Trigonal Ta2CrS6 from first principles

This crystal was derived from TaS2 (P-3m1) by replacing 33.3% of the Ta by Cr in an ordered pattern.

r2SCAN+D3(BJ): meta-GGA DFT (VASP), gave the structure
HSE06+D3(BJ): hybrid DFT (VASP), at the r2SCAN+D3(BJ) geometry
rev-vdW-DF2: plane-wave DFT (VASP), relaxed for itself

Computing times, on virtual CPUs of a shared AMD EPYC server
Method | k-points | One run
r2SCAN+D3(BJ) (VASP) | 7×7×6 | not given
r2SCAN+D3(BJ) (GPAW) | 7×7×6 | 4 min on 8 CPUs
rev-vdW-DF2 (VASP) | 7×7×6 | not given
r2SCAN (VASP) | 7×7×6 | not given
SCAN+rVV10 (VASP) | 7×7×6 | not given
HSE06+D3(BJ) (VASP) | 6×6×6 | not given
PBEsol+DMFT (w2dynamics) | 6×6×6 | not given
One run is the wall time to compute the 9-atom cell from scratch, at fixed geometry with those k-points, plus any analysis of its bands, orbitals and charges, which differs between methods. HSE06+D3(BJ) (VASP) takes its exact exchange from every second k-point along each axis. DMFT's k-points and times are for primitive cells, which can have fewer atoms, and one run covers its bands and all the iterations of its loop.

r2SCAN+D3(BJ) tends to overstate a metal's moments. The formation energy's elemental references include the S8 molecule. HSE06+D3(BJ) tends to make a metal's bands too wide and its moments too large, so a GGA is often nearer to measurement. The density of states is a broadened average over interpolated bands, and can be 20% or more from the value at the Fermi level itself. The spins were started parallel, and another order may lie lower.

The crystal is trigonal (P-31m). Its primitive cell in POSCAR format:
Ta2CrS6
1.0
0 5.8521 0
-5.068 -2.926 0
0 0 5.8571
S Cr Ta
6 1 2
Direct
0.3268 0 0.2486
0.6732 0.6732 0.2486
0 0.3268 0.2486
0 0.6732 0.7514
0.3268 0.3268 0.7514
0.6732 0 0.7514
0 0 0
0.3333 0.6667 0
0.6667 0.3333 0

Formation energy (eV/atom): r2SCAN+D3(BJ) gives −1.168, rev-vdW-DF2 gives −1.054
Spin moment per atom (μB): r2SCAN+D3(BJ) gives 0.22, HSE06+D3(BJ) gives 0.22, rev-vdW-DF2 gives 0.22
Volume per atom (Å³): r2SCAN+D3(BJ) gives 19.30, rev-vdW-DF2 gives 18.82
Density of states within 0.4 eV of E_F (states/eV per atom): r2SCAN+D3(BJ) gives 0.34, HSE06+D3(BJ) gives 0.23, rev-vdW-DF2 gives 0.33

It has no band gap in r2SCAN+D3(BJ), and the states at the Fermi level are mainly Ta d. It has none in HSE06+D3(BJ) either. Dynamical mean-field theory (PBEsol+DMFT in w2dynamics; U = 4.5 eV and J = 0.7 eV on Cr d; a static U of 3 eV on S p) describes the paramagnet at 600 K. Such results depend on U and J, and some true Mott insulators stay metals. The paramagnet is a bad metal, in which d electrons of Cr scatter too strongly to form quasiparticles, so it has no mass enhancement. It has unscreened d moments of up to 2.6 μB.

Its r2SCAN+D3(BJ) energy of mixing from TaS2 and CrS2 in the P-3m1 structure is −158 meV/atom.